Orthorhombic MgInB2C2 from first principles

MgInB2C2 was built from MgAlB2C2 (Pmm2; itself made from MgB2 by substitution) by replacing Al by In.

How was it computed?
The geometry is from PBEsol (VASP, 520 eV cutoff) under symmetry constraints. Values from the machine-learned potential PET-OMat-S follow a separate relaxation.

Computing times, on virtual CPUs of a shared server
Method | k-points | One run
PBEsol (VASP) | 15×8×8 | 93 s on 1 CPU
revTPSS (VASP) | 15×8×8 | 2.5 min on 2 CPUs
PET-OMat-S | n/a | under 1 s on 1 CPU
One run is the wall time to compute the 6-atom cell from scratch, at fixed geometry with those k-points, plus any analysis of its bands, orbitals and charges, which differs between methods.

A machine-learned potential finds that this structure, once disturbed, distorts and gains at least 188 meV per atom. The density of states is a broadened average over interpolated bands, and can be 20% or more from the value at the Fermi level itself. The formation energy's elemental references include diamond-cubic C.

Where are the atoms?
data_MgInB2C2
_symmetry_space_group_name_H-M 'Pmm2'
_symmetry_Int_Tables_number 25
_cell_length_a 2.649
_cell_length_b 5.292
_cell_length_c 4.977
_cell_angle_alpha 90
_cell_angle_beta 90
_cell_angle_gamma 90
loop_
_atom_site_label
_atom_site_fract_x
_atom_site_fract_y
_atom_site_fract_z
B1 0.5 0.5 0.0418
B2 0 0.5 0.2662
C1 0.5 0.5 0.7283
C2 0 0.5 0.5799
Mg1 0.5 0 0.6934
In1 0 0 0.1904

What is known of its stability?
At 0 K, PET-OMat-S finds it unstable, with imaginary vibration at the zone centre (down to 87i cm⁻¹). In PBEsol it is unstable against its elements.

What does the calculation predict?
Formation energy (eV/atom): PBEsol gives 0.316, PET-OMat-S gives 0.353
Volume per atom (Å³): PBEsol gives 11.63, PET-OMat-S gives 11.96
Density of states at E_F (states/eV per atom): PBEsol gives 0.18

It has no band gap in PBEsol.